Relaxed structures: SrLaAgIn

The outermost plane of In on both faces of a (110) film of SrLaAgIn was replaced by Al, Zn or Ga. The film has 12 atoms in its cell. They relaxed, at the in-plane lattice that an earlier step gave it.

A (110) film of SrLaAgIn, about 8 Å thick, relaxed in PBEsol:
12
Lattice="7.7449 0 0 0 5.4764 0 0 0 18.4769" pbc="T T F"
Sr 3.869 2.738 6.257
In 1.807 0 6.403
La 0.059 2.738 6.768
Ag 5.863 0 6.892
Sr 0.069 0 9.238
La 3.766 0 9.238
Ag 2.178 2.738 9.238
In 5.643 2.738 9.238
Ag 5.863 0 11.585
La 0.059 2.738 11.709
In 1.807 0 12.073
Sr 3.869 2.738 12.22

A (110) film of SrLaAgIn, about 8 Å thick, relaxed in r2SCAN:
12
Lattice="7.7449 0 0 0 5.4764 0 0 0 18.4769" pbc="T T F"
Sr 3.864 2.738 6.176
In 1.818 0 6.328
La 0.056 2.738 6.677
Ag 5.854 0 6.823
Sr 0.07 0 9.238
La 3.771 0 9.238
Ag 2.174 2.738 9.238
In 5.651 2.738 9.238
Ag 5.854 0 11.654
La 0.056 2.738 11.8
In 1.818 0 12.149
Sr 3.864 2.738 12.301

A (110) film of SrLaAgIn, about 8 Å thick, with Al for the outermost In, relaxed in PBEsol:
12
Lattice="7.7449 0 0 0 5.4764 0 0 0 18.9633" pbc="T T F"
Sr 3.847 2.738 6.526
Al 1.787 0 6.756
La 0.098 2.738 7.023
Ag 5.874 0 7.141
Sr 0.066 0 9.482
La 3.73 0 9.482
Ag 2.188 2.738 9.482
In 5.655 2.738 9.482
Ag 5.874 0 11.823
La 0.098 2.738 11.94
Al 1.787 0 12.208
Sr 3.847 2.738 12.437

A (110) film of SrLaAgIn, about 8 Å thick, with Al for the outermost In, relaxed in r2SCAN:
12
Lattice="7.7449 0 0 0 5.4764 0 0 0 18.9633" pbc="T T F"
Sr 3.839 2.738 6.451
Al 1.785 0 6.677
La 0.097 2.738 6.936
Ag 5.877 0 7.07
Sr 0.069 0 9.482
La 3.737 0 9.482
Ag 2.188 2.738 9.482
In 5.661 2.738 9.482
Ag 5.877 0 11.893
La 0.097 2.738 12.028
Al 1.785 0 12.286
Sr 3.839 2.738 12.512

A (110) film of SrLaAgIn, about 8 Å thick, with Zn for the outermost In, relaxed in PBEsol:
12
Lattice="7.7449 0 0 0 5.4764 0 0 0 18.9633" pbc="T T F"
Sr 3.862 2.738 6.585
Zn 1.834 0 6.929
Ag 5.862 0 7.119
La 0.058 2.738 7.055
Sr 0.068 0 9.482
La 3.75 0 9.482
Ag 2.138 2.738 9.482
In 5.663 2.738 9.482
Ag 5.862 0 11.844
La 0.058 2.738 11.909
Zn 1.834 0 12.034
Sr 3.862 2.738 12.378

A (110) film of SrLaAgIn, about 8 Å thick, with Zn for the outermost In, relaxed in r2SCAN:
12
Lattice="7.7449 0 0 0 5.4764 0 0 0 18.9633" pbc="T T F"
Sr 3.852 2.738 6.521
Zn 1.838 0 6.875
Ag 5.862 0 7.049
La 0.061 2.738 6.98
Sr 0.071 0 9.482
La 3.748 0 9.482
Ag 2.131 2.738 9.482
In 5.677 2.738 9.482
Ag 5.862 0 11.915
La 0.061 2.738 11.983
Zn 1.838 0 12.089
Sr 3.852 2.738 12.442

A (110) film of SrLaAgIn, about 8 Å thick, with Ga for the outermost In, relaxed in PBEsol:
12
Lattice="7.7449 0 0 0 5.4764 0 0 0 18.9633" pbc="T T F"
Sr 3.835 2.738 6.549
Ga 1.78 0 6.828
La 0.135 2.738 7.022
Ag 5.857 0 7.162
Sr 0.066 0 9.482
La 3.706 0 9.482
Ag 2.192 2.738 9.482
In 5.672 2.738 9.482
Ag 5.857 0 11.802
La 0.135 2.738 11.941
Ga 1.78 0 12.135
Sr 3.835 2.738 12.414

A (110) film of SrLaAgIn, about 8 Å thick, with Ga for the outermost In, relaxed in r2SCAN:
12
Lattice="7.7449 0 0 0 5.4764 0 0 0 18.9633" pbc="T T F"
Sr 3.825 2.738 6.477
Ga 1.784 0 6.763
La 0.136 2.738 6.938
Ag 5.86 0 7.091
Sr 0.066 0 9.482
La 3.713 0 9.482
Ag 2.19 2.738 9.482
In 5.676 2.738 9.482
Ag 5.86 0 11.873
La 0.136 2.738 12.026
Ga 1.784 0 12.2
Sr 3.825 2.738 12.486
